Crystal record: Sc5HfLi4 (P4/mmm)

This crystal was derived from Sc5HfCu4 (P4/mmm) by replacing Cu by Li.

The geometry is from r2SCAN (our DFT code, 500 eV cutoff) under symmetry constraints. Values from the hybrid HSE06 (our DFT code), PBEsol (our DFT code) and the machine-learned potential PET-OMat-S follow a separate relaxation.

Computing times, on virtual CPUs of a shared AMD EPYC server
Method | k-points | One run
r2SCAN (our DFT code) | 11×11×2 | 63 s on 1 CPU
PBEsol (our DFT code) | 11×11×2 | 28 s on 1 CPU
MGGAC (VASP) | 11×11×2 | not given
r2SCAN+rVV10 (our DFT code) | 11×11×2 | 44 s on 1 CPU
HSE06 (our DFT code) | 10×10×2 | 60 s on 6 CPUs
PET-OMat-S | n/a | under 1 s on 1 CPU
One run is the wall time to compute the 10-atom cell from scratch, at fixed geometry with those k-points, plus any analysis of its bands, orbitals and charges, which differs between methods.

A machine-learned potential finds that this structure, once disturbed, distorts and gains at least 7 meV per atom. HSE06 tends to make a metal's bands too wide and its moments too large, so a GGA is often nearer to measurement. The density of states is a broadened average over interpolated bands, and can be 20% or more from the value at the Fermi level itself.

data_Sc5HfLi4
_symmetry_space_group_name_H-M 'P4/mmm'
_symmetry_Int_Tables_number 123
_cell_length_a 3.333
_cell_length_b 3.333
_cell_length_c 19.573
_cell_angle_alpha 90
_cell_angle_beta 90
_cell_angle_gamma 90
loop_
_atom_site_label
_atom_site_fract_x
_atom_site_fract_y
_atom_site_fract_z
Sc1 0 0 0
Sc2 0 0 0.1889
Sc3 0 0 0.3932
Li1 0.5 0.5 0.0952
Li2 0.5 0.5 0.2895
Hf1 0.5 0.5 0.5

Property | r2SCAN | HSE06 | PBEsol | PET-OMat-S
Formation energy (eV/atom) | 0.187 | 0.186 | 0.187 | 0.168
Volume per atom (Å³) | 21.74 | 21.83 | 20.90 | 21.61
Bulk modulus (GPa) | 38 | n/a | 38 | 37
Density of states at E_F (states/eV per atom) | 1.35 | 1.03 | 1.49 | n/a
Shear modulus (GPa) | 15 | n/a | 17 | 19
Debye temperature from elasticity (K) | 259 | n/a | 273 | 288

It has no band gap in r2SCAN, and the states at the Fermi level are mainly Sc d. It has none in HSE06 either.

At 0 K, PBEsol finds no imaginary vibration at the zone centre, though PET-OMat-S finds it unstable, with imaginary vibration in a supercell of 40 atoms (down to 54i cm⁻¹). In r2SCAN it is unstable against its elements.